Relaxed structures: Ge

A uniaxial stress strained pure Ge along [11-20]. Positive strain is tensile. The atoms and the rest of the lattice relaxed, so that the only stress is the imposed one.

Ge (P63/mmc), -0.75% uniaxial strain along [11-20], relaxed in PBEsol (VASP):
{"group": "Cmcm", "cell": {"a": 3.967, "b": 6.936, "c": 6.594}, "sites": [["Ge", "8f", 0, 0.3338, 0.5631]]}

Ge (P63/mmc), -1.5% uniaxial strain along [11-20], relaxed in PBEsol (VASP):
{"group": "Cmcm", "cell": {"a": 3.937, "b": 6.949, "c": 6.596}, "sites": [["Ge", "8f", 0, 0.3343, 0.5633]]}

Ge (P63/mmc), -2.25% uniaxial strain along [11-20], relaxed in PBEsol (VASP):
{"group": "Cmcm", "cell": {"a": 3.907, "b": 6.962, "c": 6.597}, "sites": [["Ge", "8f", 0, 0.3349, 0.5635]]}

Ge (P63/mmc), -2.25% uniaxial strain along [11-20], other dimensions held, relaxed in PBEsol (VASP):
{"group": "Cmcm", "cell": {"a": 3.907, "b": 6.923, "c": 6.589}, "sites": [["Ge", "8f", 0, 0.3346, 0.5636]]}
